Crystal record: La2BiScO6 (P4/mmm)

La2BiScO6 was derived from La2FeAlO6 (P4/mmm; itself made from LaAlO3 by substitution) by replacing Al by Sc, then replacing Fe by Bi.

Method
Our DFT code relaxed the cell in PBEsol, with our DFT code's soft PAW datasets, plane waves to 420 eV, Gaussian smearing of 0.1 eV. That geometry also served for MS2 (VASP) and PBE (VASP). A copy was also relaxed with the machine-learned potential PET-OMat-S.

Computing times, on virtual CPUs of a shared Intel Xeon (Granite Rapids) server
Method | k-points | One run
PBEsol (our DFT code) | 7×7×4 | 40 s on 1 CPU
PBE (VASP) | 7×7×4 | not given
MS2 (VASP) | 7×7×4 | not given
HSEsol (our DFT code) | 4×4×2 | 3.6 min on 1 CPU
PET-OMat-S | n/a | under 1 s on 1 CPU
One run is the wall time to compute the 10-atom cell from scratch, at fixed geometry with those k-points, plus any analysis of its bands, orbitals and charges, which differs between methods.

A machine-learned potential finds that this structure, once disturbed, distorts and gains at least 421 meV per atom. The density of states is a broadened average over interpolated bands, and can be 20% or more from the value at the Fermi level itself.

Properties
Property | Method and value
Formation energy (eV/atom) | PBEsol gives −2.479
Volume per atom (Å³) | PBEsol gives 14.92, PET-OMat-S gives 15.56
Density of states at E_F (states/eV per atom) | PBEsol gives 0.55, MS2 gives 0.36, PBE gives 0.70

It has no band gap in PBEsol, and the states at the Fermi level are mainly La f. In VASP, PBEsol gives a density of states at E_F of 0.48 states/eV per atom.

Stability
At 0 K, PBEsol finds a vibration that is very soft or unstable.

Structure
The crystal is tetragonal (P4/mmm). Its primitive cell in extended XYZ format, in Å:
10
Lattice="4.21 0 0 0 4.21 0 0 0 8.4152" pbc="T T T"
O 2.105 0 0
O 0 2.105 0
O 0 0 2.231
O 2.105 0 4.208
O 0 2.105 4.208
O 0 0 6.185
Sc 0 0 4.208
Bi 0 0 0
La 2.105 2.105 2.335
La 2.105 2.105 6.08